Relaxed structures: HfTiC2

One point defect at a time was put into HfTiC2: C vacancy; Hf vacancy; H interstitial. The perfect cell has 28 atoms. Its lattice was held, and the atoms relaxed.

A neutral C vacancy in HfTiC2 (R-3m), 28-atom cell, relaxed in PBE (GPAW):
{"group": "R3", "cell": {"a": 8.447, "c": 15.56}, "sites": [["C", "3a", 0, 0, 0.6115], ["C", "9b", 0.045, 0.2365, 0.2784], ["C", "9b", 0.0497, 0.2404, 0.7694], ["C", "9b", 0.1408, 0.7118, 0.6115], ["C", "9b", 0.1429, 0.7178, 0.1032], ["Hf", "3a", 0, 0, 0.8595], ["Hf", "9b", 0.0454, 0.2362, 0.523], ["Hf", "9b", 0.1373, 0.7152, 0.8591], ["Ti", "3a", 0, 0, 0.3559], ["Ti", "9b", 0.0505, 0.2545, 0.021], ["Ti", "9b", 0.1405, 0.7079, 0.3579]]}

A neutral Hf vacancy in HfTiC2 (R-3m), 28-atom cell, relaxed in PBE (GPAW):
{"group": "R-3", "cell": {"a": 8.447, "c": 15.56}, "sites": [["C", "6c", 0, 0, 0.2442], ["C", "18f", 0.0443, 0.2365, 0.4201], ["C", "18f", 0.0499, 0.2446, 0.9089], ["Hf", "18f", 0.0506, 0.2433, 0.6663], ["Ti", "3b", 0, 0, 0.5], ["Ti", "18f", 0.0486, 0.2337, 0.1646]]}

A neutral H interstitial in HfTiC2 (R-3m), 28-atom cell, relaxed in PBE (GPAW):
{"group": "R3", "cell": {"a": 8.447, "c": 15.56}, "sites": [["C", "3a", 0, 0, 0.3878], ["C", "3a", 0, 0, 0.8939], ["C", "9b", 0.0463, 0.2372, 0.0516], ["C", "9b", 0.0481, 0.2371, 0.5601], ["C", "9b", 0.1424, 0.7147, 0.8937], ["C", "9b", 0.1439, 0.7152, 0.3852], ["H", "3a", 0, 0, 0.314], ["Hf", "3a", 0, 0, 0.1404], ["Hf", "9b", 0.0482, 0.2376, 0.8063], ["Hf", "9b", 0.1415, 0.7147, 0.1393], ["Ti", "3a", 0, 0, 0.6392], ["Ti", "9b", 0.0503, 0.2516, 0.3057], ["Ti", "9b", 0.142, 0.712, 0.6394]]}
